Relaxed structures: Zr3Ti2C5

Films of Zr3Ti2C5 with (010) faces were cut to different thicknesses. Each has the bulk's composition, and bare surfaces. The in-plane lattice was held at the bulk's, and all atoms relaxed.

The (010) surface of Zr3Ti2C5 (C2/m), 4.6 Å film, relaxed in PBE (Quantum ESPRESSO):
20
Lattice="7.2317 -0.0025 0 -0.0071 7.2126 0 0 0 15.2941" pbc="T T F"
Zr 3.616 -0.001 6.499
C 1.464 0.775 6.536
Zr 6.512 1.491 6.488
Zr 0.712 5.719 6.488
C 5.76 6.436 6.536
C 4.304 2.241 6.579
C -0.004 3.606 6.586
C 2.921 4.969 6.579
Ti 2.206 2.901 6.712
Ti 5.019 4.31 6.712
Ti 1.407 0.705 8.582
Ti 5.818 6.506 8.582
C 3.616 -0.001 8.708
C 6.54 1.361 8.715
C 0.685 5.849 8.715
Zr 4.332 2.112 8.806
C 2.148 2.831 8.758
Zr -0.004 3.606 8.795
C 5.077 4.38 8.758
Zr 2.893 5.098 8.806

The (010) surface of Zr3Ti2C5 (C2/m), 6.9 Å film, relaxed in PBE (Quantum ESPRESSO):
30
Lattice="7.2317 -0.0025 0 -0.0071 7.2126 0 0 0 17.5882" pbc="T T F"
Zr 3.616 -0.001 6.546
Zr 6.517 1.459 6.541
C 4.293 2.238 6.506
C -0.004 3.606 6.509
C 2.932 4.972 6.506
Zr 0.707 5.751 6.541
C 1.463 0.781 6.556
C 5.761 6.429 6.556
Ti 2.188 2.879 6.682
Ti 5.036 4.331 6.682
C 3.616 -0.001 8.794
Ti 1.435 0.715 8.794
C 6.54 1.377 8.794
Zr 4.342 2.15 8.794
C 2.155 2.836 8.794
Zr -0.004 3.606 8.794
C 5.07 4.374 8.794
Zr 2.883 5.06 8.794
C 0.685 5.833 8.794
Ti 5.79 6.495 8.794
Ti 2.188 2.879 10.906
Ti 5.036 4.331 10.906
Zr 3.616 -0.001 11.042
C 1.463 0.781 11.032
Zr 6.517 1.459 11.047
Zr 0.707 5.751 11.047
C 5.761 6.429 11.032
C 4.293 2.238 11.082
C -0.004 3.606 11.079
C 2.932 4.972 11.082

The (010) surface of Zr3Ti2C5 (C2/m), 9.2 Å film, relaxed in PBE (Quantum ESPRESSO):
40
Lattice="7.2317 -0.0025 0 -0.0071 7.2126 0 0 0 19.8823" pbc="T T F"
Zr 3.616 -0.001 6.536
Zr 6.515 1.464 6.532
C 4.297 2.242 6.503
C -0.004 3.606 6.511
C 2.927 4.968 6.503
Zr 0.71 5.746 6.532
C 1.466 0.78 6.55
C 5.759 6.43 6.55
Ti 2.188 2.883 6.707
Ti 5.036 4.327 6.707
C 3.616 -0.001 8.768
Ti 1.439 0.725 8.786
C 6.541 1.378 8.769
Zr 4.333 2.163 8.824
C 2.153 2.834 8.815
Zr -0.004 3.606 8.822
C 5.071 4.376 8.815
Zr 2.892 5.047 8.824
C 0.684 5.833 8.769
Ti 5.786 6.485 8.786
Zr 3.616 -0.001 11.06
C 1.459 0.771 11.068
Zr 6.511 1.439 11.058
C 4.303 2.225 11.113
Ti 2.173 2.88 11.096
C -0.004 3.606 11.114
Ti 5.051 4.33 11.096
C 2.921 4.985 11.113
Zr 0.713 5.771 11.058
C 5.765 6.439 11.068
Ti 1.424 0.722 13.175
Ti 5.8 6.488 13.175
C 2.147 2.825 13.332
Zr -0.004 3.606 13.347
C 5.078 4.385 13.332
C 3.616 -0.001 13.371
C 6.547 1.361 13.379
Zr 4.329 2.139 13.35
Zr 2.895 5.071 13.35
C 0.678 5.849 13.379
